Relaxed structures: Ti2TeSe6

In Ti2TeSe6, every Te atom was replaced by Sn or W. Each began in the structure of Ti2TeSe6, and the atoms and the lattice relaxed within its symmetry.

Ti2TeSe6 (C2/m), relaxed in r2SCAN+rVV10 (VASP):
{"group": "C2/m", "cell": {"a": 16.497, "b": 3.676, "c": 7.562, "beta": 104.13}, "sites": [["Se", "4i", 0.0108, 0.5, 0.2757], ["Se", "4i", 0.1694, 0, 0.582], ["Se", "4i", 0.1717, 0, 0.1029], ["Te", "2a", 0, 0, 0], ["Ti", "4i", 0.1731, 0.5, 0.3447]]}

Ti2TeSe6 (C2/m), relaxed in rev-vdW-DF2 (VASP):
{"group": "C2/m", "cell": {"a": 16.468, "b": 3.662, "c": 7.495, "beta": 103.64}, "sites": [["Se", "4i", 0.0115, 0.5, 0.2829], ["Se", "4i", 0.1685, 0, 0.5872], ["Se", "4i", 0.1729, 0, 0.1013], ["Te", "2a", 0, 0, 0], ["Ti", "4i", 0.1743, 0.5, 0.3469]]}

Ti2WSe6 (C2/m), unstable to distortion according to a learned potential, relaxed in r2SCAN+rVV10 (VASP):
{"group": "C2/m", "cell": {"a": 16.119, "b": 3.458, "c": 7.52, "beta": 109.63}, "sites": [["Se", "4i", 0.0019, 0.5, 0.7508], ["Se", "4i", 0.1664, 0, 0.0829], ["Se", "4i", 0.1674, 0, 0.5788], ["Ti", "4i", 0.1638, 0.5, 0.3286], ["W", "2a", 0, 0, 0]]}

Ti2WSe6 (C2/m), unstable to distortion according to a learned potential, relaxed in rev-vdW-DF2 (VASP):
{"group": "C2/m", "cell": {"a": 16.046, "b": 3.433, "c": 7.483, "beta": 109.88}, "sites": [["Se", "4i", 0.003, 0.5, 0.7471], ["Se", "4i", 0.1664, 0, 0.5814], ["Se", "4i", 0.1679, 0, 0.0803], ["Ti", "4i", 0.1634, 0.5, 0.3275], ["W", "2a", 0, 0, 0]]}
